Computed properties of Ni2HfGe2 (P4/nmm)

The starting structure is a calculated one from the Alexandria database (agm002348846).

How was it computed?
Structure relaxed by r2SCAN in our DFT code. Also run on that structure: the hybrid HSE06 (our DFT code). Relaxed separately: PBEsol (our DFT code) and the machine-learned potential SevenNet-0.

Computing times, on virtual CPUs of a shared AMD EPYC server
Method | k-points | One run
r2SCAN (our DFT code) | 9×9×4 | 70 s on 1 CPU
r2SCAN (VASP) | 9×9×4 | not given
PBEsol (our DFT code) | 9×9×4 | 56 s on 1 CPU
r2SCAN-L (VASP) | 9×9×4 | not given
r2SCAN+rVV10 (our DFT code) | 9×9×4 | 42 s on 1 CPU
HSE06 (our DFT code) | 9×9×4 | 51 s on 12 CPUs
SevenNet-0 | n/a | under 1 s on 1 CPU
One run is the wall time to compute the 10-atom cell from scratch, at fixed geometry with those k-points, plus any analysis of its bands, orbitals and charges, which differs between methods.

The properties listed below are for a state with no moment on Ni. HSE06 tends to make a metal's bands too wide and its moments too large, so a GGA is often nearer to measurement. The density of states is a broadened average over interpolated bands, and can be 20% or more from the value at the Fermi level itself.

What does the calculation predict?
Property | Method and value
Formation energy (eV/atom) | r2SCAN gives −0.483, PBEsol gives −0.549, SevenNet-0 gives −0.529
Volume per atom (Å³) | r2SCAN gives 14.43, PBEsol gives 14.28, SevenNet-0 gives 14.69
Bulk modulus (GPa) | PBEsol gives 161
Density of states at E_F (states/eV per atom) | r2SCAN gives 0.42, HSE06 gives 0.28, PBEsol gives 0.46
Shear modulus (GPa) | PBEsol gives 55
Debye temperature from elasticity (K) | PBEsol gives 318
Highest phonon at Γ (cm⁻¹) | PBEsol gives 337, SevenNet-0 gives 338

It has no band gap in r2SCAN. It has none in HSE06 either.

What is known of its stability?
At 0 K, PBEsol finds no imaginary vibration at the zone centre, though SevenNet-0 finds almost no stiffness against one strain.

Where are the atoms?
The crystal is tetragonal (P4/nmm). Its primitive cell in extended XYZ format, in Å:
10
Lattice="3.7647 0 0 0 3.7647 0 0 0 10.1849" pbc="T T T"
Ni 0 0 0
Ni 1.882 1.882 0
Ni 1.882 0 6.528
Ni 0 1.882 3.657
Ge 0 0 5.092
Ge 1.882 1.882 5.092
Ge 1.882 0 8.789
Ge 0 1.882 1.396
Hf 1.882 0 2.331
Hf 0 1.882 7.854